Relaxed structures: Li2Se

In Li2Se, every Se atom was replaced by O, S or Te. Each began in the structure of Li2Se, and the atoms and the lattice relaxed within its symmetry.

Li2O (Fm-3m), relaxed in revPBE (GPAW):
{"group": "Fm-3m", "cell": {"a": 4.731}, "sites": [["Li", "8c", 0.25, 0.25, 0.25], ["O", "4a", 0, 0, 0]]}

Li2S (Fm-3m), relaxed in revPBE (GPAW):
{"group": "Fm-3m", "cell": {"a": 5.794}, "sites": [["Li", "8c", 0.25, 0.25, 0.25], ["S", "4a", 0, 0, 0]]}

Li2Te (Fm-3m), relaxed in revPBE (GPAW):
{"group": "Fm-3m", "cell": {"a": 6.6}, "sites": [["Li", "8c", 0.25, 0.25, 0.25], ["Te", "4a", 0, 0, 0]]}

Li2S (Fm-3m), held on the lattice of Li2Se, relaxed in PBEsol (VASP):
{"group": "Fm-3m", "cell": {"a": 5.947}, "sites": [["Li", "8c", 0.25, 0.25, 0.25], ["S", "4a", 0, 0, 0]]}

Li2S (Fm-3m), held on the lattice of Li2Se, relaxed in revPBE (GPAW):
{"group": "Fm-3m", "cell": {"a": 6.094}, "sites": [["Li", "8c", 0.25, 0.25, 0.25], ["S", "4a", 0, 0, 0]]}
